Crystal record: Ba2Ca2Cd2AsPBi2 (Cm)

Ba2Ca2Cd2AsPBi2 was built from BaCaCdAsBi (Cmc21) by replacing 50% of the As by P in an ordered pattern.

VASP relaxed the cell in HSE06, with PBE PAW potentials (P, Ca_sv, As, Cd, Ba_sv_GW, Bi_d), a 520 eV cutoff, Gaussian smearing of 0.02 eV, 25% exact exchange screened at 0.2 1/Å, and energies, forces and stresses corrected to twice the k-points along each axis by r2SCAN's change. A copy was also relaxed with r2SCAN (VASP).

Computing times, on virtual CPUs of a shared Intel Xeon server
Method | k-points | One run
HSE06 (VASP) | 3×2×3 | not given
r2SCAN (VASP) | 5×3×5 | not given
GLLB-SC (GPAW) | 5×3×5 | 6.9 min on 2 CPUs
TM (VASP) | 5×3×5 | not given
r2SCAN0 (VASP) | 3×2×3 | not given
One run is the wall time to compute the 10-atom cell from scratch, at fixed geometry with those k-points, plus any analysis of its bands, orbitals and charges, which differs between methods. Semilocal runs correct the energies, forces and stresses of HSE06 (VASP) for a coarse k-mesh, and a single run's time leaves them out.

Spin-orbit coupling is left out of the properties listed below, though the crystal holds Bi. The formation energy's elemental references include orthorhombic P. The HSE06 k-mesh is coarse, which can put its gap about 0.1 eV off.

data_Ba2Ca2Cd2AsPBi2
_symmetry_space_group_name_H-M 'Cm'
_symmetry_Int_Tables_number 8
_cell_length_a 18.753
_cell_length_b 4.582
_cell_length_c 7.285
_cell_angle_alpha 90
_cell_angle_beta 90.18
_cell_angle_gamma 90
loop_
_atom_site_label
_atom_site_fract_x
_atom_site_fract_y
_atom_site_fract_z
Ca1 0.9809 0 0.201
Ca2 0.0206 0 0.7052
P1 0.5514 0 0.9932
As1 0.4473 0 0.4908
Cd1 0.5891 0 0.3573
Cd2 0.4123 0 0.8681
Ba1 0.8137 0 0.4978
Ba2 0.1853 0 0.9971
Bi1 0.8305 0 0.9893
Bi2 0.1689 0 0.4874

Band gap (eV): HSE06 gives 0.85, r2SCAN gives 0.62
Formation energy (eV/atom): HSE06 gives −0.964, r2SCAN gives −1.020
Volume per atom (Å³): HSE06 gives 31.30, r2SCAN gives 31.33

In HSE06 the valence edge is mainly Bi p. r2SCAN0 typically makes a semiconductor's gap 0.7 eV too wide. The hybrid r2SCAN0 in the program VASP disagrees on the band gap, giving 1.67 eV. PBEsol in the program VASP disagrees on the band gap, giving 0.21 eV.

At 0 K, the machine-learned potential SevenNet-0 finds no imaginary vibration in a supercell of 40 atoms.